FeSbO4 (C2)

FeSbO4 was modelled from FePO4 (I-4) by replacing P by Sb.

Method
PBEsol: plane-wave DFT (VASP), gave the structure
HSE06: hybrid DFT (VASP), at the PBEsol geometry
PET-OMat-S: machine-learned potential, relaxed for itself

Computing times, on virtual CPUs of a shared Intel Xeon server
Method | k-points | One run
PBEsol (VASP) | 5×5×4 | not given
r2SCAN (GPAW) | 5×5×4 | 16 min on 8 CPUs
mBEEF (VASP) | 5×5×4 | not given
LC-ωPBE (VASP) | 3×3×2 | not given
HSE06 (VASP) | 3×3×2 | not given
PET-OMat-S | n/a | under 1 s on 1 CPU
PBEsol+DMFT (w2dynamics) | 8×8×8 | not given
One run is the wall time to compute the 12-atom cell from scratch, at fixed geometry with those k-points, plus any analysis of its bands, orbitals and charges, which differs between methods. DMFT's k-points and times are for primitive cells, which can have fewer atoms, and one run covers its bands and all the iterations of its loop.

To within 0.02 Å, the relaxed crystal has the higher symmetry I-4. In a test of crystals so near a higher symmetry, about one in twenty had stopped over 1 meV per atom short of its minimum. Spin-orbit coupling is left out of the properties listed below, though the crystal holds Sb. Bulk FeSbO4 was computed with one antiparallel order, which can lower its symmetry. At its relaxed geometry under PBEsol, the parallel order ends about 60 meV per magnetic atom higher, and no other order was tried.

Structure
The crystal is monoclinic (C2). Its 12-atom cell in extended XYZ format, in Å:
12
Lattice="-2.806 2.797 4.122 2.806 -2.797 4.122 5.6179 5.5998 0" pbc="T T T"
O -1.418 2.117 5.126
O 2.114 1.417 3.117
O 1.421 3.48 5.126
O 0.695 1.383 7.239
O 4.197 2.12 5.126
O 4.923 4.217 7.239
O 7.036 3.483 5.126
O 3.504 4.183 3.117
Sb 2.807 0.001 2.062
Sb 2.81 5.598 2.062
Fe 0 0 0
Fe 2.809 2.8 4.122

Properties
Band gap (eV): PBEsol gives 1.23, HSE06 gives 4.16
Formation energy (eV/atom): PBEsol gives −1.106
Volume per atom (Å³): PBEsol gives 21.59, PET-OMat-S gives 21.80
Bulk modulus (GPa): PET-OMat-S gives 16

In PBEsol the gap is indirect; the valence edge is mainly O p and Fe d; the conduction edge is mainly Fe d. LC-ωPBE typically makes a semiconductor's gap 4.5 eV too wide. The hybrid LC-ωPBE in the program VASP disagrees on the band gap, giving 9.68 eV. Dynamical mean-field theory (PBEsol+DMFT in w2dynamics; U = 7.2 eV and J = 0.82 eV on Fe d; a static U of 8 eV on O p and 2 eV on Sb p) describes the paramagnet at 600 K. Such results depend on U and J, and a gap is typically 0.6 eV off. The paramagnet is an insulator, whose states are 48% Fe d just below the gap and 21% just above. It has a gap of about 3.1 eV and unscreened d moments of up to 4.6 μB.

Experiment
A sample of this composition has been made, with a cell that fits P42/mnm (Moraes et al., 2022).

Stability
At 0 K, PET-OMat-S finds no imaginary vibration in a supercell of 48 atoms.